Relaxed structures: In2Ga2SSe3

One point defect at a time was put into strained In2Ga2SSe3: S-on-Se antisite (site 1 of 3); In interstitial. The perfect cell has 32 atoms. Its lattice was held, and the atoms relaxed.

In2Ga2SSe3 (P3m1), under -0.5% of biaxial strain in the (0001) plane, relaxed in PBE+D3(BJ) (GPAW):
{"group": "P3m1", "cell": {"a": 3.822, "c": 16.319}, "sites": [["Ga", "1b", "1/3", "2/3", 0.3315], ["Ga", "1c", "2/3", "1/3", 0.8383], ["In", "1b", "1/3", "2/3", 0.1714], ["In", "1c", "2/3", "1/3", 0.678], ["S", "1b", "1/3", "2/3", 0.8995], ["Se", "1b", "1/3", "2/3", 0.5922], ["Se", "1c", "2/3", "1/3", 0.0858], ["Se", "1c", "2/3", "1/3", 0.4032]]}

A neutral S-on-Se antisite (site 1 of 3) in In2Ga2SSe3 (P3m1), under -0.5% of biaxial strain in the (0001) plane, 32-atom cell, relaxed in PBE+D3(BJ) (GPAW):
{"group": "P3m1", "cell": {"a": 7.644, "c": 16.319}, "sites": [["Ga", "1a", 0, 0, 0.3318], ["Ga", "1c", "2/3", "1/3", 0.838], ["Ga", "3d", 0.0006, 0.5003, 0.3319], ["Ga", "3d", 0.1665, 0.3331, 0.8373], ["In", "1a", 0, 0, 0.1717], ["In", "1c", "2/3", "1/3", 0.6776], ["In", "3d", 0.0004, 0.5002, 0.1718], ["In", "3d", 0.1658, 0.3315, 0.6766], ["S", "1a", 0, 0, 0.6019], ["S", "1a", 0, 0, 0.8987], ["S", "3d", 0.0004, 0.5002, 0.8986], ["Se", "1c", "2/3", "1/3", 0.0863], ["Se", "1c", "2/3", "1/3", 0.4031], ["Se", "3d", 0.1664, 0.3329, 0.4038], ["Se", "3d", 0.1666, 0.3333, 0.086], ["Se", "3d", 0.5003, 0.0006, 0.5912]]}

A neutral In interstitial in In2Ga2SSe3 (P3m1), under -0.5% of biaxial strain in the (0001) plane, 32-atom cell, relaxed in PBE+D3(BJ) (GPAW):
{"group": "P3m1", "cell": {"a": 7.644, "c": 16.319}, "sites": [["Ga", "1b", "1/3", "2/3", 0.8608], ["Ga", "1c", "2/3", "1/3", 0.3108], ["Ga", "3d", 0.1705, 0.341, 0.3221], ["Ga", "3d", 0.336, 0.168, 0.8469], ["In", "1a", 0, 0, 0.5018], ["In", "1b", "1/3", "2/3", 0.7032], ["In", "1c", "2/3", "1/3", 0.1536], ["In", "3d", 0.168, 0.336, 0.1631], ["In", "3d", 0.3433, 0.1717, 0.687], ["S", "1c", "2/3", "1/3", 0.9075], ["S", "3d", 0.1627, 0.3255, 0.9078], ["Se", "1b", "1/3", "2/3", 0.0762], ["Se", "1b", "1/3", "2/3", 0.3991], ["Se", "1c", "2/3", "1/3", 0.5932], ["Se", "3d", 0.1739, 0.3479, 0.6051], ["Se", "3d", 0.3256, 0.1628, 0.0764], ["Se", "3d", 0.3431, 0.1715, 0.3888]]}
